Relaxed structures: Cs2GeF6

In Cs2GeF6, every Ge atom was replaced by Si or Sn. Each began in the structure of Cs2GeF6, and the atoms and the lattice relaxed within its symmetry.

Cs2GeF6 (Fm-3m), relaxed in LDA (SIESTA):
{"group": "Fm-3m", "cell": {"a": 8.492}, "sites": [["Cs", "8c", 0.25, 0.25, 0.25], ["F", "24e", 0, 0, 0.2145], ["Ge", "4a", 0, 0, 0]]}

Cs2SiF6 (Fm-3m), relaxed in LDA (SIESTA):
{"group": "Fm-3m", "cell": {"a": 8.393}, "sites": [["Cs", "8c", 0.25, 0.25, 0.25], ["F", "24e", 0, 0, 0.2031], ["Si", "4a", 0, 0, 0]]}

Cs2SnF6 (Fm-3m), relaxed in LDA (SIESTA):
{"group": "Fm-3m", "cell": {"a": 8.592}, "sites": [["Cs", "8c", 0.25, 0.25, 0.25], ["F", "24e", 0, 0, 0.2311], ["Sn", "4a", 0, 0, 0]]}

Cs2SiF6 (Fm-3m), held on the lattice of Cs2GeF6, relaxed in r2SCAN (our DFT code):
{"group": "Fm-3m", "cell": {"a": 8.984}, "sites": [["Cs", "8c", 0.25, 0.25, 0.25], ["F", "24e", 0, 0, 0.1893], ["Si", "4a", 0, 0, 0]]}

Cs2SiF6 (Fm-3m), held on the lattice of Cs2GeF6, relaxed in LDA (SIESTA):
{"group": "Fm-3m", "cell": {"a": 8.491}, "sites": [["Cs", "8c", 0.25, 0.25, 0.25], ["F", "24e", 0, 0, 0.2009], ["Si", "4a", 0, 0, 0]]}
